Computed properties of BaLaAg2Sb2 (P-3m1)

This crystal was modelled from BaLaPd2Sb2 (P-3m1) by replacing Pd by Ag.

How was it computed?
Structure relaxed by r2SCAN in our DFT code. Relaxed separately: PBEsol (our DFT code).

Computing times, on virtual CPUs of a shared AMD EPYC server
Method | k-points | One run
r2SCAN (our DFT code) | 9×9×4 | 50 s on 1 CPU
PBEsol (our DFT code) | 9×9×4 | 36 s on 1 CPU
rSCAN (GPAW) | 9×9×4 | not given
HSE06 (our DFT code) | 7×7×3 | 72 s on 4 CPUs
One run is the wall time to compute the 6-atom cell from scratch, at fixed geometry with those k-points, plus any analysis of its bands, orbitals and charges, which differs between methods.

The plasma energy is the unscreened one, from the bands' slopes on the Fermi surface, which was sampled on a fine grid of its own, and not on the k-mesh. It is not the plasmon's energy, which is shifted by transitions between bands. Among metals that have been measured, Drude fits to optical data mostly come within 10% of such values for simple and noble metals. They are up to about 40% lower for transition metals and their compounds, and lower still for strongly correlated ones. The mean over directions is a root mean square, and can be far from the value in any one direction: here the values in the basal plane and along c differ by a factor of up to 3.7. The resistivity is only the part that phonons cause in a perfect, ordered crystal, by the Boltzmann equation with harmonic phonons and no thermal expansion. In tests, half of 74 compounds measured 1.1 to 2 times r2SCAN's value, or 1.2 to 2.1 times PBEsol's, in part from their defects. A quarter measured more, carbides often several times as much, and a few about a third less than was computed. With a mean free path under about 3 nm a real metal's resistivity begins to saturate. That is left out, and may be why PBEsol puts titanium's and vanadium's about 25% high. Vanadium's is 60% high in r2SCAN, which makes its coupling too strong. The mean over directions is the inverse of the mean conductivity, and is near a polycrystal's value.

What does the calculation predict?
Formation energy (eV/atom): r2SCAN gives −0.889, PBEsol gives −0.779
Volume per atom (Å³): r2SCAN gives 29.49, PBEsol gives 28.13
Resistivity from phonons at 300 K (mean over directions), in μΩ cm: r2SCAN gives 123, PBEsol gives 97
Drude plasma energy (mean over directions), in eV: r2SCAN gives 2.34, PBEsol gives 2.41

It has no band gap in r2SCAN. It has none in HSE06 either.

What is known of its stability?
At 0 K, r2SCAN finds no imaginary vibration in a supercell of 108 atoms.

Where are the atoms?
Trigonal, P-3m1 (No. 164), with a = 4.771 Å, c = 8.977 Å
Ag 2d (1/3, 2/3, 0.292)
Sb 2d (2/3, 1/3, 0.262)
Ba 1a (0, 0, 0)
La 1b (0, 0, 1/2)